DyFe6Al6 (Immm)

The starting structure is Materials Project mp-1225629.

Method
VASP relaxed the atoms and the lattice in PBE, with PBE PAW potentials (Al, Fe_pv, Dy_3), a 520 eV cutoff, Gaussian smearing of 0.1 eV and 6×6×6 k-points along the computed cell's own vectors. The spins are collinear and spin–orbit coupling is left out, so no moment has an orbital part. An atom's moment is the part within a sphere round it, so the atoms' moments needn't add up to the cell's. In a test, such moments on V to Ni lay typically 0.2 to 0.4 μB from measured ordered moments. In a test, a search of spin orders like the one below ended with antiparallel spins for three in four known antiferromagnets, and with parallel ones for seven in eight ferromagnets.

Computing times, on virtual CPUs of a shared Intel Xeon server
Method | k-points | Work | Runs | Total CPU time
PBE (VASP) | 6×6×6 | 1 cell of 13 atoms, relaxed | 6 | 2.5 h
A total includes any relaxation, mostly from another method's geometry, and further runs for band edges, spin states, other properties or references, whose cells and meshes can differ.

The 4f electrons of Dy are frozen in the core, as in Dy³⁺, so no computed moment includes theirs. By Hund's rules the free ion has 10 μB, from spin and orbit together, and a crystal's field can lower that. The PBE formation energy is against the pure elements, each relaxed by the same method, and has no fitted corrections. In a test on known compounds, such values lay typically 0.05 eV per atom from measured enthalpies, and over 0.18 in one case of ten. It doesn't show whether the crystal is stable against other compounds.

Results
Property | Method and value
Net spin moment of the 13-atom cell, without the 4f electrons of Dy | PBE gives 10.01 μB
Formation energy | PBE gives −0.385 eV/atom
Volume | PBE gives 14.07 Å³ per atom

In PBE the state given has parallel spins, and no gap or one of under 0.1 eV. Its spins started with sizes of 3 μB on Fe. The crystal was first relaxed from a start with parallel spins, and two other patterns of signs were then tried at that geometry. The first state is the one given. The nearest other had antiparallel spins that cancel, and lay 16 meV per atom of Fe above it. An order that wasn't tried may lie lower. The relaxation kept the symmetry of the atoms and their starting spins. Any distortions of under 0.02 Å were then averaged out.

Structure
The crystal is orthorhombic (Immm). Its 13-atom cell in POSCAR format:
DyFe6Al6
1.0
-2.4931 4.2511 4.3146
2.4931 -4.2511 4.3146
2.4931 4.2511 -4.3146
Al Fe Dy
6 6 1
Direct
0.6536 0.6536 0
0.3464 0.3464 0
0.3371 0 0.3371
0.6629 0 0.6629
0.192 0.692 0.5
0.808 0.308 0.5
0.5 0.5 0.5
0.5 0 0
0 0.5 0
0 0 0.5
0.7595 0.5 0.2595
0.2405 0.5 0.7405
0 0 0

Spin moments in μB, without the 4f electrons of Dy, in the same order of atoms:
PBE: −0.04 −0.04 −0.03 −0.03 −0.04 −0.04 1.77 1.77 1.77 1.77 1.86 1.86 −0.24